Crystal record: Cs2Mg5V2Sn (I4/mmm)

The starting structure is that of K2Mg5Sn3 (I4/mmm), with the Sn on one of its sites replaced by V, and K replaced by Cs.

VASP relaxed the atoms and the lattice in PBE, with PBE PAW potentials (Mg, V_pv, Sn_d, Cs_sv), a 520 eV cutoff, Gaussian smearing of 0.1 eV and 4×4×4 k-points along the computed cell's own vectors. The spins are collinear and spin–orbit coupling is left out, so no moment has an orbital part. An atom's moment is the part within a sphere round it, so the atoms' moments needn't add up to the cell's. In a test, such moments on V to Ni lay typically 0.2 to 0.4 μB from measured ordered moments. In a test, a search of spin orders like the one below ended with antiparallel spins for three in four known antiferromagnets, and with parallel ones for seven in eight ferromagnets.

Computing times, on virtual CPUs of a shared Intel Xeon server
Method | k-points | Work | Runs | Total CPU time
PBE (VASP) | 4×4×4 | 1 cell of 20 atoms, relaxed | 13 | 9 h
A total includes any relaxation, mostly from another method's geometry, and further runs for band edges, spin states, other properties or references, whose cells and meshes can differ.

The atoms moved far, or the cell changed much in shape, as it relaxed. So its bonds may not be those of the starting structure. The PBE formation energy is against the pure elements, each relaxed by the same method, and has no fitted corrections. In a test on known compounds, such values lay typically 0.05 eV per atom from measured enthalpies, and over 0.18 in one case of ten.

The crystal is tetragonal (I4/mmm). Its 20-atom cell in fractional coordinates:
a, b, c = 6.608, 6.608, 15.73 Å; α, β, γ = 102.13°, 90°, 90°
Mg 0.75 0.6806 0.8612
Mg 0.25 0.6806 0.8612
Mg 0.25 0.3194 0.1388
Mg 0.75 0.3194 0.1388
Mg 0.5 0 0
Mg 0.25 0.1806 0.8612
Mg 0.75 0.1806 0.8612
Mg 0.75 0.8194 0.1388
Mg 0.25 0.8194 0.1388
Mg 0 0.5 0
V 0.5 0.8766 0.7531
V 0.5 0.1234 0.2469
V 0 0.3766 0.7531
V 0 0.6234 0.2469
Sn 0 0 0
Sn 0.5 0.5 0
Cs 0.5 0.3136 0.6272
Cs 0.5 0.6864 0.3728
Cs 0 0.8136 0.6272
Cs 0 0.1864 0.3728

Spin moments in μB, in the same order of atoms:
PBE: 0.00 0.00 0.00 0.00 0.00 0.00 0.00 0.00 0.00 0.00 3.08 −3.08 −3.08 3.08 0.00 0.00 0.00 0.00 0.00 0.00

Property | Method and value
Net spin moment of the 20-atom cell | PBE gives 0.00 μB
Formation energy | PBE gives 0.476 eV/atom
Volume | PBE gives 33.58 Å³ per atom

In PBE the state given has antiparallel spins that cancel, and no gap or one of under 0.1 eV. Its spins started with sizes of 2.5 μB on V. The cell was doubled to hold this order. The crystal was first relaxed from a start with parallel spins, and two other patterns of signs were then tried at that geometry. The lower lay 121 meV per atom of V below the first state, so it was relaxed in its turn and is the one given. The first had parallel spins, with a net moment of 18.36 μB for this cell. An order that wasn't tried may lie lower. The relaxation kept the symmetry of the atoms and their starting spins. Any distortions of under 0.02 Å were then averaged out.

As the formation energy is positive, the crystal is unstable against its elements in this method.